Computed properties of Sc3GaN (Pm-3m)

Sc3GaN was modelled from Co3InN (Pm-3m) by replacing Co by Sc, then replacing In by Ga.

Method
The geometry is from PBEsol (VASP, 520 eV cutoff) under symmetry constraints. Values from the machine-learned potential MACE-MPA-0 and PBE (GPAW) follow a separate relaxation.

Computing times, on virtual CPUs of a shared server
Method | k-points | One run
PBEsol (VASP) | 8×8×8 | not given
PBE (GPAW) | 8×8×8 | 2.4 min on 2 CPUs
MACE-MPA-0 | n/a | under 1 s on 1 CPU
One run is the wall time to compute the 5-atom cell from scratch, at fixed geometry with those k-points, plus any analysis of its bands, orbitals and charges, which differs between methods.

The density of states is a broadened average over interpolated bands, and can be 20% or more from the value at the Fermi level itself.

Structure
data_Sc3GaN
_symmetry_space_group_name_H-M 'Pm-3m'
_symmetry_Int_Tables_number 221
_cell_length_a 4.34
_cell_length_b 4.34
_cell_length_c 4.34
_cell_angle_alpha 90
_cell_angle_beta 90
_cell_angle_gamma 90
loop_
_atom_site_label
_atom_site_fract_x
_atom_site_fract_y
_atom_site_fract_z
N1 0.5 0.5 0.5
Sc1 0 0.5 0.5
Ga1 0 0 0

Properties
Property | PBEsol | MACE-MPA-0 | PBE
Formation energy (eV/atom) | −1.261 | −1.185 | n/a
Volume per atom (Å³) | 16.35 | 16.81 | 16.86
Bulk modulus (GPa) | 120 | 115 | n/a
Density of states at E_F (states/eV per atom) | 0.42 | n/a | 0.45
Shear modulus (GPa) | 94 | 90 | n/a
Debye temperature from elasticity (K) | 594 | 584 | n/a

It has no band gap in PBEsol, and the states at the Fermi level are mainly Sc d.

Stability
At 0 K, MACE-MPA-0 finds no imaginary vibration in a supercell of 40 atoms.